Relaxed structures: CsKH6SnO6

In CsKH6SnO6, every Sn atom was replaced by Ge, Hf or Pb. Each began in the structure of CsKH6SnO6, and the atoms and the lattice relaxed within its symmetry.

CsKH6SnO6 (R3), relaxed in PBEsol (GPAW):
{"group": "R3", "cell": {"a": 7.022, "c": 11.951}, "sites": [["Cs", "3a", 0, 0, 0.3116], ["H", "9b", 0.0235, 0.5864, 0.8076], ["H", "9b", 0.0934, 0.3522, 0.5242], ["K", "3a", 0, 0, 0.6944], ["O", "9b", 0.0638, 0.486, 0.7687], ["O", "9b", 0.1557, 0.7684, 0.5648], ["Sn", "3a", 0, 0, 0.998]]}

CsKH6SnO6 (R3), relaxed in SCAN (GPAW):
{"group": "R3", "cell": {"a": 6.908, "c": 12.652}, "sites": [["Cs", "3a", 0, 0, 0.2995], ["H", "9b", 0.0222, 0.5707, 0.8014], ["H", "9b", 0.1061, 0.3541, 0.5303], ["K", "3a", 0, 0, 0.7035], ["O", "9b", 0.0617, 0.4742, 0.7619], ["O", "9b", 0.1478, 0.763, 0.5725], ["Sn", "3a", 0, 0, 0.9986]]}

CsKH6GeO6 (R3), relaxed in PBE (Quantum ESPRESSO):
{"group": "R3", "cell": {"a": 6.954, "c": 12.653}, "sites": [["Cs", "3a", 0, 0, 0.3043], ["Ge", "3a", 0, 0, 0.9993], ["H", "9b", 0.0508, 0.5902, 0.7945], ["H", "9b", 0.1186, 0.3824, 0.5381], ["K", "3a", 0, 0, 0.6985], ["O", "9b", 0.0747, 0.2541, 0.0878], ["O", "9b", 0.1585, 0.7525, 0.579]]}

CsKH6GeO6 (R3), relaxed in PBEsol (GPAW):
{"group": "R3", "cell": {"a": 6.904, "c": 11.749}, "sites": [["Cs", "3a", 0, 0, 0.3145], ["Ge", "3a", 0, 0, 0.9983], ["H", "9b", 0.0457, 0.598, 0.8011], ["H", "9b", 0.1038, 0.3742, 0.5309], ["K", "3a", 0, 0, 0.6943], ["O", "9b", 0.0792, 0.492, 0.7611], ["O", "9b", 0.1622, 0.7576, 0.5713]]}

CsKH6GeO6 (R3), relaxed in SCAN (GPAW):
{"group": "R3", "cell": {"a": 6.808, "c": 12.394}, "sites": [["Cs", "3a", 0, 0, 0.3033], ["Ge", "3a", 0, 0, 0.9988], ["H", "9b", 0.0445, 0.5858, 0.7953], ["H", "9b", 0.1131, 0.3765, 0.5366], ["K", "3a", 0, 0, 0.7024], ["O", "9b", 0.0716, 0.2546, 0.0888], ["O", "9b", 0.1573, 0.7539, 0.5778]]}

CsKH6HfO6 (R3), relaxed in PBE (Quantum ESPRESSO) (doubtful: it relaxed to a cell whose proportions differ from the given one's by over 8%):
{"group": "R3", "cell": {"a": 7.269, "c": 12.082}, "sites": [["Cs", "3a", 0, 0, 0.3135], ["H", "9b", 0.014, 0.6001, 0.8095], ["H", "9b", 0.0746, 0.3414, 0.523], ["Hf", "3a", 0, 0, 0.9985], ["K", "3a", 0, 0, 0.6915], ["O", "9b", 0.0653, 0.5186, 0.768], ["O", "9b", 0.1834, 0.7932, 0.565]]}

CsKH6HfO6 (R3), relaxed in PBEsol (GPAW) (doubtful: it relaxed to a cell whose proportions differ from the given one's by over 8%):
{"group": "R3", "cell": {"a": 7.084, "c": 11.822}, "sites": [["Cs", "3a", 0, 0, 0.3127], ["H", "9b", 0.0011, 0.3999, 0.1856], ["H", "9b", 0.0048, 0.5997, 0.8134], ["Hf", "3a", 0, 0, 0.9982], ["K", "3a", 0, 0, 0.6929], ["O", "9b", 0.0615, 0.5163, 0.7709], ["O", "9b", 0.1806, 0.7952, 0.5621]]}

CsKH6HfO6 (R3), relaxed in SCAN (GPAW):
{"group": "R3", "cell": {"a": 6.954, "c": 12.566}, "sites": [["Cs", "3a", 0, 0, 0.3003], ["H", "9b", 0.0116, 0.5712, 0.8069], ["H", "9b", 0.0964, 0.3379, 0.5253], ["Hf", "3a", 0, 0, 0.9981], ["K", "3a", 0, 0, 0.7037], ["O", "9b", 0.0597, 0.4862, 0.7636], ["O", "9b", 0.155, 0.7729, 0.5702]]}

CsKH6PbO6 (R3), relaxed in PBE (Quantum ESPRESSO):
{"group": "R3", "cell": {"a": 7.247, "c": 12.595}, "sites": [["Cs", "3a", 0, 0, 0.3067], ["H", "9b", 0.0207, 0.5751, 0.8051], ["H", "9b", 0.1017, 0.3499, 0.5269], ["K", "3a", 0, 0, 0.6953], ["O", "9b", 0.0553, 0.4757, 0.7692], ["O", "9b", 0.1462, 0.7682, 0.5653], ["Pb", "3a", 0, 0, 0.9982]]}

CsKH6PbO6 (R3), relaxed in PBEsol (GPAW):
{"group": "R3", "cell": {"a": 7.06, "c": 12.242}, "sites": [["Cs", "3a", 0, 0, 0.3073], ["H", "9b", 0.0148, 0.5755, 0.8092], ["H", "9b", 0.0949, 0.3435, 0.5225], ["K", "3a", 0, 0, 0.6968], ["O", "9b", 0.0535, 0.4733, 0.772], ["O", "9b", 0.143, 0.7678, 0.5623], ["Pb", "3a", 0, 0, 0.9977]]}

CsKH6PbO6 (R3), relaxed in SCAN (GPAW):
{"group": "R3", "cell": {"a": 6.911, "c": 13.027}, "sites": [["Cs", "3a", 0, 0, 0.2934], ["H", "9b", 0.0111, 0.5581, 0.8022], ["H", "9b", 0.1084, 0.3445, 0.5297], ["K", "3a", 0, 0, 0.7064], ["O", "9b", 0.048, 0.4587, 0.7642], ["O", "9b", 0.1326, 0.7625, 0.5711], ["Pb", "3a", 0, 0, 0.9987]]}
